Relaxed structures: TiNbAlC

The Ti and Nb atoms of TiNbAlC were arranged in different patterns on the sites that they share. All patterns used one cell of 16 atoms with 8 of these sites, and the atoms and the lattice relaxed.

TiNbAlC (P-6m2), P-6m2 order with 33% unlike pairs, relaxed in PBEsol (GPAW):
{"group": "P-6m2", "cell": {"a": 3.051, "c": 13.801}, "sites": [["Al", "1d", "1/3", "2/3", 0.5], ["Al", "1e", "2/3", "1/3", 0], ["C", "2g", 0, 0, 0.2554], ["Nb", "2h", "1/3", "2/3", 0.1632], ["Ti", "2i", "2/3", "1/3", 0.3372]]}

TiNbAlC (P-6m2), P-6m2 order with 0% unlike pairs, relaxed in PBEsol (GPAW):
{"group": "P-6m2", "cell": {"a": 3.062, "c": 27.547}, "sites": [["Al", "1c", "1/3", "2/3", 0], ["Al", "1d", "1/3", "2/3", 0.5], ["Al", "2i", "2/3", "1/3", 0.2465], ["C", "2g", 0, 0, 0.1235], ["C", "2g", 0, 0, 0.3733], ["Nb", "2h", "1/3", "2/3", 0.3284], ["Nb", "2i", "2/3", "1/3", 0.4186], ["Ti", "2h", "1/3", "2/3", 0.1648], ["Ti", "2i", "2/3", "1/3", 0.0825]]}
